Crystal record: Ti3WC2As2 (P3m1)

Ti3WC2As2 was modelled from Ti3TaC2As2 (P3m1) by replacing Ta by W.

Our DFT code relaxed the cell in r2SCAN, with our DFT code's soft PAW datasets, plane waves to 500 eV, Gaussian smearing of 0.1 eV. A copy was also relaxed with PBEsol (our DFT code) and the machine-learned potential PET-OMat-S.

Computing times, on virtual CPUs of a shared AMD EPYC server
Method | k-points | One run
r2SCAN (our DFT code) | 13×13×3 | 63 s on 1 CPU
PBEsol (our DFT code) | 13×13×3 | 41 s on 1 CPU
rSCAN (GPAW) | 13×13×3 | not given
TM (VASP) | 13×13×3 | not given
HSE06 (our DFT code) | 11×11×3 | 59 s on 6 CPUs
HSEsol+SOC (our DFT code) | 11×11×3 | 3.2 min on 16 CPUs
PET-OMat-S | n/a | under 1 s on 1 CPU
One run is the wall time to compute the 8-atom cell from scratch, at fixed geometry with those k-points, plus any analysis of its bands, orbitals and charges, which differs between methods.

The formation energy's elemental references include diamond-cubic C. The density of states is a broadened average over interpolated bands, and can be 20% or more from the value at the Fermi level itself. A review of the runs doubts the density of states from PBEsol (our DFT code), as the average over energy may be far from the value at the Fermi level itself, and can even change the other way.

data_Ti3WC2As2
_symmetry_space_group_name_H-M 'P3m1'
_symmetry_Int_Tables_number 156
_cell_length_a 3.22
_cell_length_b 3.22
_cell_length_c 11.755
_cell_angle_alpha 90
_cell_angle_beta 90
_cell_angle_gamma 120
loop_
_atom_site_label
_atom_site_fract_x
_atom_site_fract_y
_atom_site_fract_z
C1 0.6667 0.3333 0.4027
C2 0.6667 0.3333 0.9053
Ti1 0 0 0.9984
Ti2 0 0 0.3065
Ti3 0.3333 0.6667 0.4985
As1 0 0 0.6564
As2 0.3333 0.6667 0.1528
W1 0.3333 0.6667 0.8106

At 0 K, r2SCAN finds no imaginary vibration in a supercell of 400 atoms.

Property | r2SCAN | PBEsol | PET-OMat-S
Formation energy (eV/atom) | −0.843 | −0.810 | −0.715
Volume per atom (Å³) | 13.19 | 12.90 | 13.34
Bulk modulus (GPa) | n/a | 205 | 182
Density of states at E_F (states/eV per atom) | 0.22 | 0.22 | n/a
Shear modulus (GPa) | n/a | 137 | 111
Debye temperature from elasticity (K) | n/a | 579 | 525
Highest phonon at Γ (cm⁻¹) | n/a | 656 | 626

It has no band gap in r2SCAN, and the states at the Fermi level are mainly Ti d. It has none in HSE06 or HSEsol+SOC either.